Relaxed structures: Bi3Sb9Se11ClTe6

A second Cl atom was put on Se sites at different distances from the first, in Cl-doped BiSb3Se4Te2. All runs used one cell of 30 atoms, in which the atoms and the lattice relaxed.

Bi3Sb9Se11ClTe6 (Cm), relaxed in r2SCAN+D3(BJ):
{"group": "Cm", "cell": {"a": 7.2, "b": 12.622, "c": 19.712, "beta": 97.37}, "sites": [["Bi", "2a", 0.0342, 0.5, 0.605], ["Bi", "4b", 0.0353, 0.1673, 0.6052], ["Cl", "2a", 0.4403, 0.5, 0.8238], ["Sb", "2a", 0.0352, 0, 0.1171], ["Sb", "2a", 0.111, 0.5, 0.9001], ["Sb", "2a", 0.131, 0, 0.3918], ["Sb", "4b", 0.0347, 0.3318, 0.1029], ["Sb", "4b", 0.1321, 0.3337, 0.3917], ["Sb", "4b", 0.1457, 0.177, 0.8986], ["Se", "2a", 0.2259, 0.5, 0.1801], ["Se", "2a", 0.2291, 0, 0.6831], ["Se", "2a", 0.4384, 0, 0.3167], ["Se", "4b", 0.2271, 0.1709, 0.1795], ["Se", "4b", 0.2277, 0.3332, 0.6834], ["Se", "4b", 0.4391, 0.1666, 0.8229], ["Se", "4b", 0.4393, 0.3342, 0.3177], ["Te", "2a", 0.3306, 0, 0.997], ["Te", "2a", 0.3317, 0.5, 0.4943], ["Te", "4b", 0.3321, 0.1671, 0.4951], ["Te", "4b", 0.3331, 0.3344, 0.9987]]}

Bi3Sb9Se11ClTe6 (Cm), relaxed in rVV10:
{"group": "Cm", "cell": {"a": 7.409, "b": 12.897, "c": 19.526, "beta": 97.55}, "sites": [["Bi", "2a", 0.0365, 0.5, 0.6078], ["Bi", "4b", 0.0371, 0.1672, 0.6082], ["Cl", "2a", 0.4398, 0.5, 0.8212], ["Sb", "2a", 0.0387, 0, 0.1198], ["Sb", "2a", 0.1084, 0.5, 0.896], ["Sb", "2a", 0.1296, 0, 0.3893], ["Sb", "4b", 0.0366, 0.3323, 0.1065], ["Sb", "4b", 0.13, 0.3335, 0.389], ["Sb", "4b", 0.1421, 0.1772, 0.895], ["Se", "2a", 0.2284, 0.5, 0.1852], ["Se", "2a", 0.2319, 0, 0.6874], ["Se", "2a", 0.436, 0, 0.3123], ["Se", "4b", 0.2297, 0.1687, 0.1851], ["Se", "4b", 0.2304, 0.3334, 0.6878], ["Se", "4b", 0.4367, 0.1664, 0.8171], ["Se", "4b", 0.4371, 0.3338, 0.3133], ["Te", "2a", 0.3317, 0, 0.9967], ["Te", "2a", 0.332, 0.5, 0.4947], ["Te", "4b", 0.3317, 0.3331, 0.9976], ["Te", "4b", 0.3321, 0.1671, 0.4951]]}

Bi3Sb9Se11ClTe6 (Cm), relaxed in r2SCAN+D3(BJ)-ATM:
{"group": "Cm", "cell": {"a": 7.21, "b": 12.634, "c": 19.807, "beta": 97.32}, "sites": [["Bi", "2a", 0.1325, 0, 0.3953], ["Bi", "4b", 0.1317, 0.3328, 0.3952], ["Cl", "2a", 0.2285, 0.5, 0.1756], ["Sb", "2a", 0.0354, 0.5, 0.608], ["Sb", "2a", 0.055, 0, 0.0997], ["Sb", "2a", 0.1313, 0.5, 0.883], ["Sb", "4b", 0.0199, 0.323, 0.101], ["Sb", "4b", 0.0345, 0.1664, 0.6079], ["Sb", "4b", 0.132, 0.1682, 0.8976], ["Se", "2a", 0.2283, 0, 0.6825], ["Se", "2a", 0.4384, 0, 0.3176], ["Se", "2a", 0.441, 0.5, 0.8208], ["Se", "4b", 0.2268, 0.1666, 0.1763], ["Se", "4b", 0.227, 0.3342, 0.6816], ["Se", "4b", 0.4394, 0.3332, 0.3174], ["Se", "4b", 0.4399, 0.1711, 0.8212], ["Te", "2a", 0.3353, 0.5, 0.5055], ["Te", "2a", 0.3359, 0, 0.0031], ["Te", "4b", 0.3334, 0.3343, 0.0014], ["Te", "4b", 0.3346, 0.1671, 0.505]]}

Bi3Sb9Se10Cl2Te6 (P1), close pair, relaxed in r2SCAN+D3(BJ):
30
Lattice="0.0077 7.2048 -0.0279 6.4587 -3.596 0.0155 -2.1607 -1.1325 -19.1339" pbc="T T T"
Te 4.276 -4.664 -19.115
Te 2.157 -1.126 -19.102
Te 0.026 2.541 -19.129
Sb 0.012 0.035 -17.115
Sb 4.296 0.022 -17.116
Sb 2.143 3.64 -17.033
Se 4.335 -2.335 -15.668
Se 2.139 1.277 -15.685
Se -0.016 4.866 -15.697
Se 2.17 -1.147 -13.083
Se 0.004 2.447 -13.114
Se 4.274 2.449 -13.1
Sb -0.002 0.054 -11.843
Sb 2.155 3.638 -11.667
Sb 4.295 0.04 -11.644
Te 4.297 -2.404 -9.606
Te 2.157 1.208 -9.627
Te -0.015 4.828 -9.62
Bi 2.27 -1.301 -7.591
Bi 4.179 2.303 -7.578
Bi -0.014 2.504 -7.645
Cl 0.007 -0.025 -6.168
Se 2.121 3.56 -6.072
Se 4.306 -0.065 -6.03
Cl 4.343 -2.688 -3.389
Se 2.121 1.316 -3.365
Se 0.041 4.926 -3.38
Sb 1.995 -0.931 -1.89
Sb 4.329 2.415 -1.901
Sb 0.168 2.661 -1.904

Bi3Sb9Se10Cl2Te6 (P1), close pair, relaxed in rVV10:
30
Lattice="0.0084 7.495 -0.0001 6.5093 -3.7403 -0.0029 -2.1645 -1.2516 -18.9741" pbc="T T T"
Sb 0.011 0.01 -16.922
Sb 4.347 -0.002 -16.936
Sb 2.171 3.753 -16.771
Se 4.341 -2.494 -15.469
Se 2.171 1.259 -15.459
Se 0.014 4.987 -15.47
Se 0.013 2.496 -13.054
Se 4.354 2.503 -13.05
Se 2.176 -1.238 -13.044
Sb 0.012 0 -11.739
Sb 4.348 0.003 -11.591
Sb 2.183 3.743 -11.603
Te 4.351 -2.501 -9.503
Te 2.181 1.247 -9.503
Te 0.009 4.997 -9.501
Bi 2.302 -1.322 -7.488
Bi 4.237 2.426 -7.473
Bi 0.012 2.626 -7.482
Cl 0.002 -0.003 -6.037
Se 4.346 -0.013 -5.894
Se 2.18 3.743 -5.899
Se 2.157 1.263 -3.461
Se 0.002 5.023 -3.464
Cl 4.382 -2.529 -3.389
Sb 2.006 -1.149 -1.96
Sb 4.34 2.359 -1.955
Sb 0.136 2.589 -1.961
Te 6.499 -3.732 -0.049
Te 4.34 0.004 -0.036
Te 2.172 3.761 -0.035

Bi3Sb9Se10Cl2Te6 (P1), close pair, relaxed in r2SCAN+D3(BJ)-ATM:
30
Lattice="0.0078 7.2134 -0.0269 6.4638 -3.6002 0.016 -2.1657 -1.1372 -19.2538" pbc="T T T"
Te 2.157 -1.129 -19.22
Te 0.023 2.543 -19.247
Sb 0.01 0.035 -17.231
Sb 4.295 0.014 -17.231
Sb 2.134 3.639 -17.147
Se 4.342 -2.337 -15.785
Se 2.133 1.276 -15.801
Se -0.014 4.867 -15.812
Se 0.002 2.448 -13.178
Se 4.269 2.451 -13.163
Se 2.177 -1.151 -13.146
Sb -0.004 0.051 -11.918
Sb 4.294 0.033 -11.704
Sb 2.158 3.635 -11.726
Te 4.299 -2.409 -9.666
Te 2.156 1.207 -9.686
Te -0.015 4.829 -9.675
Bi -0.015 2.506 -7.699
Bi 2.269 -1.306 -7.646
Bi 4.181 2.303 -7.634
Cl 0.005 -0.032 -6.221
Se 4.308 -0.064 -6.088
Se 2.123 3.561 -6.127
Cl 4.339 -2.698 -3.396
Se 2.124 1.325 -3.366
Se 0.044 4.936 -3.382
Sb 1.995 -0.926 -1.889
Sb 4.335 2.421 -1.902
Sb 0.169 2.667 -1.905
Te 6.444 -3.532 0.018

Bi3Sb9Se10Cl2Te6 (P1), middle pair, relaxed in r2SCAN+D3(BJ):
30
Lattice="-0.1011 7.3929 0.0029 6.3433 -3.7838 0.012 -2.1187 -1.2098 -19.2912" pbc="T T T"
Sb -0.064 -0.022 -17.263
Sb 2.139 3.644 -17.152
Sb 4.2 0.078 -17.146
Se 2.111 1.244 -15.854
Se 4.255 -2.717 -15.811
Se -0.209 5.065 -15.824
Se 2.097 -1.293 -13.194
Se -0.071 2.469 -13.197
Se 4.112 2.372 -13.133
Sb 2.002 3.645 -11.751
Sb 4.157 -0.086 -11.748
Sb -0.046 -0.032 -11.733
Te 4.241 -2.531 -9.752
Te -0.07 4.949 -9.761
Te 2.077 1.205 -9.749
Bi 2.146 -1.238 -7.612
Bi 4.178 2.423 -7.609
Bi -0.003 2.485 -7.616
Se 0.05 0.039 -6.145
Se 4.239 -0.022 -6.103
Se 2.093 3.698 -6.105
Cl 4.406 -2.541 -3.389
Se 1.963 1.132 -3.377
Cl 0.003 5.13 -3.395
Sb 1.983 -1.208 -1.879
Sb -0.06 2.328 -1.892
Sb 3.872 2.244 -1.844
Te 4.167 -0.086 -0.078
Te 1.998 3.654 -0.082
Te 6.184 3.579 -0.003

Bi3Sb9Se10Cl2Te6 (P1), middle pair, relaxed in rVV10:
30
Lattice="-0.0148 7.5274 0.0092 6.4931 -3.7765 0.007 -2.1938 -1.2742 -19.0115" pbc="T T T"
Sb -0.038 -0.03 -16.904
Sb 4.291 -0.012 -16.777
Sb 2.134 3.747 -16.78
Se 4.299 -2.56 -15.501
Se 2.136 1.227 -15.502
Se -0.047 5.03 -15.495
Se 2.148 -1.286 -13.098
Se -0.03 2.502 -13.1
Se 4.298 2.48 -13.076
Sb -0.027 -0.025 -11.634
Sb 4.305 -0.029 -11.63
Sb 2.13 3.743 -11.63
Te 4.312 -2.538 -9.614
Te 2.137 1.233 -9.603
Te -0.032 5.011 -9.616
Bi 2.147 -1.263 -7.444
Bi -0.018 2.492 -7.445
Bi 4.295 2.489 -7.431
Se -0.015 -0.005 -5.934
Se 4.303 -0.019 -5.93
Se 2.134 3.746 -5.925
Se 2.154 1.235 -3.48
Cl 4.337 -2.511 -3.402
Cl -0.014 5.026 -3.402
Sb 2.17 -1.114 -1.906
Sb 0.122 2.438 -1.911
Sb 4.206 2.431 -1.919
Te -0.004 -0.001 -0.111
Te 4.327 0 -0.109
Te 2.161 3.748 -0.113

Bi3Sb9Se10Cl2Te6 (P1), middle pair, relaxed in r2SCAN+D3(BJ)-ATM:
30
Lattice="-0.099 7.3998 0.0016 6.3512 -3.7854 0.0101 -2.1139 -1.208 -19.4019" pbc="T T T"
Sb -0.066 -0.024 -17.371
Sb 4.209 0.083 -17.253
Sb 2.151 3.647 -17.255
Se 2.125 1.248 -15.962
Se 4.265 -2.72 -15.917
Se -0.209 5.078 -15.929
Se 2.107 -1.289 -13.254
Se -0.063 2.476 -13.257
Se 4.127 2.382 -13.196
Sb 4.171 -0.082 -11.811
Sb -0.04 -0.028 -11.795
Sb 2.013 3.654 -11.813
Te 4.254 -2.527 -9.812
Te 2.088 1.211 -9.807
Te -0.061 4.958 -9.821
Bi 2.156 -1.233 -7.669
Bi 4.193 2.431 -7.668
Bi 0.006 2.491 -7.673
Se 0.058 0.043 -6.199
Se 4.252 -0.016 -6.163
Se 2.106 3.705 -6.164
Cl 4.419 -2.54 -3.395
Se 1.961 1.13 -3.376
Cl 0.011 5.136 -3.406
Sb 1.977 -1.213 -1.882
Sb -0.067 2.325 -1.892
Sb 3.867 2.239 -1.843
Te 4.17 -0.087 -0.077
Te 1.999 3.656 -0.083
Te 6.191 3.582 0.001

Bi3Sb9Se10Cl2Te6 (P1), far pair, relaxed in r2SCAN+D3(BJ):
30
Lattice="-0.0748 7.3472 0.107 6.2672 -3.7399 -0.0463 -2.087 -1.4705 -19.719" pbc="T T T"
Te 4.145 -5.177 -19.719
Te 2.082 -1.529 -19.532
Sb 4.051 -0.467 -17.694
Sb -0.017 -0.156 -17.691
Sb 2.136 3.188 -17.44
Se 4.104 -2.773 -16.218
Se 2.182 0.837 -16.177
Cl -0.077 -2.076 -16.094
Se 2.092 -1.398 -13.399
Se -0.064 2.316 -13.404
Se 4.054 2.285 -13.338
Sb 4.112 -0.236 -11.953
Sb -0.05 -0.149 -11.963
Sb 2.013 3.48 -11.91
Te 4.176 -2.659 -9.992
Te 2.056 1.052 -9.917
Te -0.061 4.77 -9.845
Bi 2.096 -1.402 -7.814
Bi -0.014 2.303 -7.767
Bi 4.149 2.218 -7.734
Se 0.051 -0.163 -6.287
Se 4.182 -0.211 -6.22
Se 2.039 3.496 -6.237
Cl 4.144 4.276 -3.513
Se 1.947 1.312 -3.435
Se 0.048 4.944 -3.419
Sb 1.932 -1.001 -2.08
Sb 4.093 2.331 -1.951
Sb 0.053 2.682 -1.959
Te 2.055 3.68 -0.11

Bi3Sb9Se10Cl2Te6 (P1), far pair, relaxed in rVV10:
30
Lattice="-0.0756 7.497 0.0643 6.4809 -3.8147 -0.0264 -2.1534 -1.3924 -19.2901" pbc="T T T"
Te 4.316 -5.197 -19.289
Te 2.16 -1.457 -19.168
Sb 4.161 -0.358 -17.256
Sb -0.008 -0.063 -17.262
Sb 2.249 3.369 -17.04
Se 4.269 -2.74 -15.736
Se 2.196 0.985 -15.709
Cl -0.151 5.269 -15.708
Se -0.063 2.43 -13.254
Se 2.157 -1.356 -13.221
Se 4.199 2.391 -13.181
Sb 4.253 -0.15 -11.764
Sb -0.047 -0.069 -11.779
Sb 2.081 3.632 -11.744
Te 4.32 -2.648 -9.755
Te 2.126 1.14 -9.708
Te -0.063 4.931 -9.657
Bi 2.167 -1.361 -7.569
Bi 4.287 2.339 -7.515
Bi -0.019 2.42 -7.542
Se 4.321 -0.154 -5.966
Se 0.046 -0.103 -6.041
Se 2.112 3.633 -6.005
Cl 4.395 -2.948 -3.498
Se 2.068 1.304 -3.503
Se 0.004 5.037 -3.482
Sb 1.99 -1.064 -2.136
Sb 4.25 2.365 -1.959
Sb 0.095 2.671 -1.972
Te 2.109 3.748 -0.057

Bi3Sb9Se10Cl2Te6 (P1), far pair, relaxed in r2SCAN+D3(BJ)-ATM:
30
Lattice="-0.0746 7.3559 0.1066 6.2776 -3.7441 -0.0463 -2.0897 -1.4696 -19.825" pbc="T T T"
Te 4.156 -5.183 -19.827
Te 2.089 -1.528 -19.639
Sb 4.059 -0.471 -17.801
Sb -0.012 -0.158 -17.792
Sb 2.148 3.191 -17.543
Se 4.114 -2.777 -16.323
Se 2.191 0.838 -16.283
Cl -0.076 -2.071 -16.188
Se 2.095 -1.395 -13.454
Se -0.066 2.318 -13.454
Se 4.06 2.296 -13.392
Sb 4.114 -0.232 -12.008
Sb -0.055 -0.142 -12.017
Sb 2.017 3.49 -11.964
Te 4.182 -2.657 -10.047
Te 2.058 1.056 -9.969
Te -0.063 4.777 -9.895
Bi 2.093 -1.401 -7.864
Bi 4.153 2.224 -7.785
Bi -0.015 2.311 -7.816
Se 0.048 -0.162 -6.338
Se 4.188 -0.207 -6.276
Se 2.041 3.501 -6.286
Cl 4.152 4.273 -3.525
Se 1.953 1.313 -3.438
Se 0.05 4.95 -3.421
Sb 1.934 -1.004 -2.085
Sb 4.102 2.335 -1.956
Sb 0.059 2.685 -1.96
Te 2.061 3.68 -0.113

BiSb3Se4Te2 (Cm), relaxed in r2SCAN+D3(BJ):
{"group": "Cm", "cell": {"a": 7.185, "b": 12.432, "c": 19.831, "beta": 96.94}, "sites": [["Bi", "2a", 0.1309, 0, 0.3947], ["Bi", "4b", 0.1309, 0.3333, 0.3947], ["Sb", "2a", 0.0349, 0, 0.1028], ["Sb", "2a", 0.0357, 0.5, 0.6083], ["Sb", "2a", 0.1319, 0.5, 0.8947], ["Sb", "4b", 0.0348, 0.3334, 0.1027], ["Sb", "4b", 0.0357, 0.1667, 0.6083], ["Sb", "4b", 0.1319, 0.1667, 0.8948], ["Se", "2a", 0.2266, 0.5, 0.1777], ["Se", "2a", 0.2276, 0, 0.6828], ["Se", "2a", 0.4379, 0, 0.3158], ["Se", "2a", 0.44, 0.5, 0.8196], ["Se", "4b", 0.2266, 0.1666, 0.1777], ["Se", "4b", 0.2276, 0.3333, 0.6828], ["Se", "4b", 0.4379, 0.3333, 0.3158], ["Se", "4b", 0.4401, 0.1667, 0.8196], ["Te", "2a", 0.3333, 0, 0.9987], ["Te", "2a", 0.3346, 0.5, 0.5048], ["Te", "4b", 0.3333, 0.3333, 0.9987], ["Te", "4b", 0.3346, 0.1667, 0.5048]]}

BiSb3Se4Te2 (Cm), relaxed in r2SCAN+D3(BJ)-ATM:
{"group": "Cm", "cell": {"a": 7.191, "b": 12.445, "c": 19.934, "beta": 96.93}, "sites": [["Bi", "2a", 0.0355, 0.5, 0.6049], ["Bi", "4b", 0.0355, 0.1667, 0.6049], ["Sb", "2a", 0.0347, 0, 0.1047], ["Sb", "2a", 0.1308, 0, 0.3922], ["Sb", "2a", 0.1319, 0.5, 0.8975], ["Sb", "4b", 0.0348, 0.3333, 0.1047], ["Sb", "4b", 0.1308, 0.3333, 0.3922], ["Sb", "4b", 0.132, 0.1666, 0.8976], ["Se", "2a", 0.2267, 0.5, 0.1794], ["Se", "2a", 0.2285, 0, 0.6834], ["Se", "2a", 0.4392, 0, 0.3181], ["Se", "2a", 0.4404, 0.5, 0.823], ["Se", "4b", 0.2266, 0.1667, 0.1794], ["Se", "4b", 0.2285, 0.3333, 0.6834], ["Se", "4b", 0.4392, 0.3333, 0.3181], ["Se", "4b", 0.4404, 0.1666, 0.823], ["Te", "2a", 0.332, 0.5, 0.4954], ["Te", "2a", 0.3335, 0, 0.0012], ["Te", "4b", 0.332, 0.1667, 0.4954], ["Te", "4b", 0.3335, 0.3333, 0.0012]]}
